Crystal record: TaCr3Si4 (R3)

TaCr3Si4 was derived from MoCr3Si4 (R3; itself made from CrSi by substitution) by replacing Mo by Ta.

Structure relaxed by PBEsol in the program VASP. Relaxed separately: the machine-learned potential MACE-MPA-0 and r2SCAN (VASP).

Computing times, on virtual CPUs of a shared server
Method | k-points | One run
PBEsol (VASP) | 9×9×9 | 43 s on 8 CPUs
r2SCAN (VASP) | 9×9×9 | 3.7 min on 2 CPUs
MACE-MPA-0 | n/a | under 1 s on 1 CPU
One run is the wall time to compute the 8-atom cell from scratch, at fixed geometry with those k-points, plus any analysis of its bands, orbitals and charges, which differs between methods.

The density of states is a broadened average over interpolated bands, and can be 20% or more from the value at the Fermi level itself. The properties listed below are for a state with no moment on Cr.

Trigonal, R3 (No. 146, hexagonal axes), with a = 6.566 Å, c = 8.240 Å
Si 9b (0.0236, 0.2581, 0.109), 3a (0, 0, 0.668)
Cr 9b (0.6489, 0.0675, 0.214)
Ta 3a (0, 0, 0.363)

At 0 K, MACE-MPA-0 finds no imaginary vibration in a supercell of 64 atoms.

Formation energy (eV/atom): PBEsol gives −0.334, MACE-MPA-0 gives −0.293, r2SCAN gives −0.116
Volume per atom (Å³): PBEsol gives 12.82, MACE-MPA-0 gives 13.49, r2SCAN gives 12.93
Bulk modulus (GPa): MACE-MPA-0 gives 185
Density of states at E_F (states/eV per atom): PBEsol gives 0.87, r2SCAN gives 0.81

It has no band gap in PBEsol, and the states at the Fermi level are mainly Cr d.